Relaxed structures: W4SSe6Te

Biaxial strain was applied to W4SSe6Te in the (100) plane. Positive strain is tensile. Indices refer to the conventional cell of the ordered crystal (Cm). The atoms and the rest of the lattice relaxed, so that the only stress is the imposed one.

W4SSe6Te (Cm), relaxed in rev-vdW-DF2 (VASP):
{"group": "Cm", "cell": {"a": 27.003, "b": 3.315, "c": 5.734, "beta": 102.26}, "sites": [["S", "2a", 0.4377, 0.5, 0.6061], ["Se", "2a", 0.0591, 0, 0.393], ["Se", "2a", 0.0591, 0.5, 0.8914], ["Se", "2a", 0.1867, 0.5, 0.0208], ["Se", "2a", 0.1868, 0, 0.5187], ["Se", "2a", 0.3147, 0.5, 0.4821], ["Se", "2a", 0.4426, 0, 0.1081], ["Te", "2a", 0.3077, 0, 0.9741], ["W", "2a", 0.1228, 0.5, 0.2894], ["W", "2a", 0.1231, 0, 0.7895], ["W", "2a", 0.3797, 0, 0.7056], ["W", "2a", 0.38, 0.5, 0.2212]]}

W4SSe6Te (Cm), -0.75% biaxial strain in the (100) plane, relaxed in r2SCAN+D3(BJ) (VASP):
{"group": "Cm", "cell": {"a": 27.047, "b": 3.287, "c": 5.687, "beta": 102.13}, "sites": [["S", "2a", 0.4373, 0.5, 0.6058], ["Se", "2a", 0.0596, 0, 0.3934], ["Se", "2a", 0.0596, 0.5, 0.8919], ["Se", "2a", 0.186, 0.5, 0.0199], ["Se", "2a", 0.186, 0, 0.518], ["Se", "2a", 0.3155, 0.5, 0.4829], ["Se", "2a", 0.4421, 0, 0.1077], ["Te", "2a", 0.3083, 0, 0.9747], ["W", "2a", 0.1227, 0.5, 0.2892], ["W", "2a", 0.123, 0, 0.7892], ["W", "2a", 0.3797, 0, 0.7062], ["W", "2a", 0.38, 0.5, 0.221]]}

W4SSe6Te (Cm), -0.75% biaxial strain in the (100) plane, relaxed in rev-vdW-DF2 (VASP):
{"group": "Cm", "cell": {"a": 27.088, "b": 3.29, "c": 5.691, "beta": 102.13}, "sites": [["S", "2a", 0.0622, 0, 0.3938], ["Se", "2a", 0.0572, 0.5, 0.8915], ["Se", "2a", 0.1853, 0, 0.5179], ["Se", "2a", 0.3131, 0.5, 0.4813], ["Se", "2a", 0.3132, 0, 0.9791], ["Se", "2a", 0.441, 0, 0.1088], ["Se", "2a", 0.441, 0.5, 0.6072], ["Te", "2a", 0.1925, 0.5, 0.026], ["W", "2a", 0.12, 0, 0.7793], ["W", "2a", 0.1203, 0.5, 0.2937], ["W", "2a", 0.3769, 0.5, 0.2106], ["W", "2a", 0.3772, 0, 0.7107]]}

W4SSe6Te (Cm), -1.5% biaxial strain in the (100) plane, relaxed in r2SCAN+D3(BJ) (VASP):
{"group": "Cm", "cell": {"a": 27.127, "b": 3.262, "c": 5.644, "beta": 102.0}, "sites": [["S", "2a", 0.4374, 0.5, 0.6058], ["Se", "2a", 0.0595, 0, 0.3933], ["Se", "2a", 0.0595, 0.5, 0.8918], ["Se", "2a", 0.1861, 0.5, 0.02], ["Se", "2a", 0.1862, 0, 0.5181], ["Se", "2a", 0.3154, 0.5, 0.4828], ["Se", "2a", 0.4423, 0, 0.108], ["Te", "2a", 0.3081, 0, 0.9746], ["W", "2a", 0.1227, 0.5, 0.2892], ["W", "2a", 0.123, 0, 0.7892], ["W", "2a", 0.3797, 0, 0.7069], ["W", "2a", 0.38, 0.5, 0.2203]]}

W4SSe6Te (Cm), -1.5% biaxial strain in the (100) plane, relaxed in rev-vdW-DF2 (VASP):
{"group": "Cm", "cell": {"a": 27.176, "b": 3.265, "c": 5.648, "beta": 101.99}, "sites": [["S", "2a", 0.4378, 0.5, 0.6061], ["Se", "2a", 0.0589, 0, 0.3927], ["Se", "2a", 0.0589, 0.5, 0.891], ["Se", "2a", 0.1869, 0.5, 0.0209], ["Se", "2a", 0.187, 0, 0.5188], ["Se", "2a", 0.3147, 0.5, 0.482], ["Se", "2a", 0.443, 0, 0.1088], ["Te", "2a", 0.3073, 0, 0.9739], ["W", "2a", 0.1228, 0.5, 0.2893], ["W", "2a", 0.1231, 0, 0.7894], ["W", "2a", 0.3797, 0, 0.707], ["W", "2a", 0.38, 0.5, 0.22]]}

W4SSe6Te (Cm), -2.25% biaxial strain in the (100) plane, relaxed in r2SCAN+D3(BJ) (VASP):
{"group": "Cm", "cell": {"a": 27.21, "b": 3.237, "c": 5.601, "beta": 101.87}, "sites": [["S", "2a", 0.4374, 0.5, 0.6058], ["Se", "2a", 0.0594, 0, 0.3931], ["Se", "2a", 0.0594, 0.5, 0.8916], ["Se", "2a", 0.1862, 0.5, 0.0201], ["Se", "2a", 0.1863, 0, 0.5181], ["Se", "2a", 0.3154, 0.5, 0.4828], ["Se", "2a", 0.4425, 0, 0.1084], ["Te", "2a", 0.3078, 0, 0.9745], ["W", "2a", 0.1227, 0.5, 0.2891], ["W", "2a", 0.123, 0, 0.7892], ["W", "2a", 0.3797, 0, 0.7076], ["W", "2a", 0.38, 0.5, 0.2197]]}

W4SSe6Te (Cm), -2.25% biaxial strain in the (100) plane, relaxed in rev-vdW-DF2 (VASP):
{"group": "Cm", "cell": {"a": 27.261, "b": 3.24, "c": 5.605, "beta": 101.85}, "sites": [["S", "2a", 0.4379, 0.5, 0.6061], ["Se", "2a", 0.0587, 0, 0.3926], ["Se", "2a", 0.0588, 0.5, 0.8909], ["Se", "2a", 0.187, 0.5, 0.021], ["Se", "2a", 0.1872, 0, 0.5188], ["Se", "2a", 0.3146, 0.5, 0.482], ["Se", "2a", 0.4432, 0, 0.1092], ["Te", "2a", 0.307, 0, 0.9738], ["W", "2a", 0.1228, 0.5, 0.2892], ["W", "2a", 0.1231, 0, 0.7893], ["W", "2a", 0.3797, 0, 0.7078], ["W", "2a", 0.3799, 0.5, 0.2194]]}

W4SSe6Te (Cm), -2.25% biaxial strain in the (100) plane, other dimensions held, relaxed in r2SCAN+D3(BJ) (VASP):
{"group": "Cm", "cell": {"a": 26.949, "b": 3.237, "c": 5.601, "beta": 101.99}, "sites": [["S", "2a", 0.438, 0.5, 0.6064], ["Se", "2a", 0.0588, 0, 0.3926], ["Se", "2a", 0.0588, 0.5, 0.8909], ["Se", "2a", 0.1868, 0.5, 0.0208], ["Se", "2a", 0.1869, 0, 0.5186], ["Se", "2a", 0.3148, 0.5, 0.4822], ["Se", "2a", 0.4431, 0, 0.109], ["Te", "2a", 0.3072, 0, 0.9739], ["W", "2a", 0.1227, 0.5, 0.2891], ["W", "2a", 0.1231, 0, 0.7892], ["W", "2a", 0.3798, 0, 0.7075], ["W", "2a", 0.38, 0.5, 0.2199]]}

W4SSe6Te (Cm), -2.25% biaxial strain in the (100) plane, other dimensions held, relaxed in rev-vdW-DF2 (VASP):
{"group": "Cm", "cell": {"a": 26.976, "b": 3.24, "c": 5.605, "beta": 101.99}, "sites": [["S", "2a", 0.4385, 0.5, 0.6068], ["Se", "2a", 0.0581, 0, 0.392], ["Se", "2a", 0.0581, 0.5, 0.8901], ["Se", "2a", 0.1877, 0.5, 0.0219], ["Se", "2a", 0.1878, 0, 0.5194], ["Se", "2a", 0.3139, 0.5, 0.4813], ["Se", "2a", 0.4438, 0, 0.1098], ["Te", "2a", 0.3064, 0, 0.973], ["W", "2a", 0.1228, 0.5, 0.2893], ["W", "2a", 0.1232, 0, 0.7893], ["W", "2a", 0.3797, 0, 0.7076], ["W", "2a", 0.38, 0.5, 0.2196]]}
